YNiCdSi2 (I-4m2)

This crystal was derived from YNiZnSi2 (I-4m2) by replacing Zn by Cd.

Method
r2SCAN: meta-GGA DFT (our DFT code), gave the structure
HSE06: hybrid DFT (our DFT code), relaxed for itself
PBEsol: plane-wave DFT (our DFT code), relaxed for itself
MACE-MPA-0: machine-learned potential, relaxed for itself

Computing times, on virtual CPUs of a shared AMD EPYC server
Method | k-points | One run
r2SCAN (our DFT code) | 9×9×9 | 48 s on 1 CPU
r2SCAN (VASP) | 9×9×9 | not given
PBEsol (our DFT code) | 9×9×9 | 30 s on 1 CPU
LAK (VASP) | 9×9×9 | not given
mBEEF (VASP) | 9×9×9 | not given
HSE06 (our DFT code) | 7×7×7 | 71 s on 2 CPUs
MACE-MPA-0 | n/a | under 1 s on 1 CPU
One run is the wall time to compute the 5-atom cell from scratch, at fixed geometry with those k-points, plus any analysis of its bands, orbitals and charges, which differs between methods.

The properties listed below are for a state with no moment on Ni. HSE06 tends to make a metal's bands too wide and its moments too large, so a GGA is often nearer to measurement. The density of states is a broadened average over interpolated bands, and can be 20% or more from the value at the Fermi level itself.

Structure
The crystal is tetragonal (I-4m2). Its primitive cell in extended XYZ format, in Å:
5
Lattice="0 -4.0392 0 -4.0392 0 0 2.0196 -2.0196 -5.2712" pbc="T T T"
Si -2.02 -2.02 -1.157
Si 0 -4.039 -4.114
Ni 0 -2.02 -2.636
Cd -2.02 -4.039 -2.636
Y 0 0 0

Stability
At 0 K, r2SCAN finds no imaginary vibration at the zone centre.

Properties
Formation energy (eV/atom): r2SCAN gives −0.475, HSE06 gives −0.498, PBEsol gives −0.521, MACE-MPA-0 gives −0.451
Volume per atom (Å³): r2SCAN gives 17.20, HSE06 gives 17.19, PBEsol gives 16.79, MACE-MPA-0 gives 17.64
Bulk modulus (GPa): HSE06 gives 112, PBEsol gives 117, MACE-MPA-0 gives 103
Density of states at E_F (states/eV per atom): r2SCAN gives 0.23, HSE06 gives 0.19, PBEsol gives 0.24
Shear modulus (GPa): HSE06 gives 62, PBEsol gives 62, MACE-MPA-0 gives 53
Debye temperature from elasticity (K): HSE06 gives 409, PBEsol gives 406, MACE-MPA-0 gives 381
Highest phonon at Γ (cm⁻¹): r2SCAN gives 470, HSE06 gives 472, PBEsol gives 474, MACE-MPA-0 gives 443

It has no band gap in r2SCAN. It has none in HSE06 either.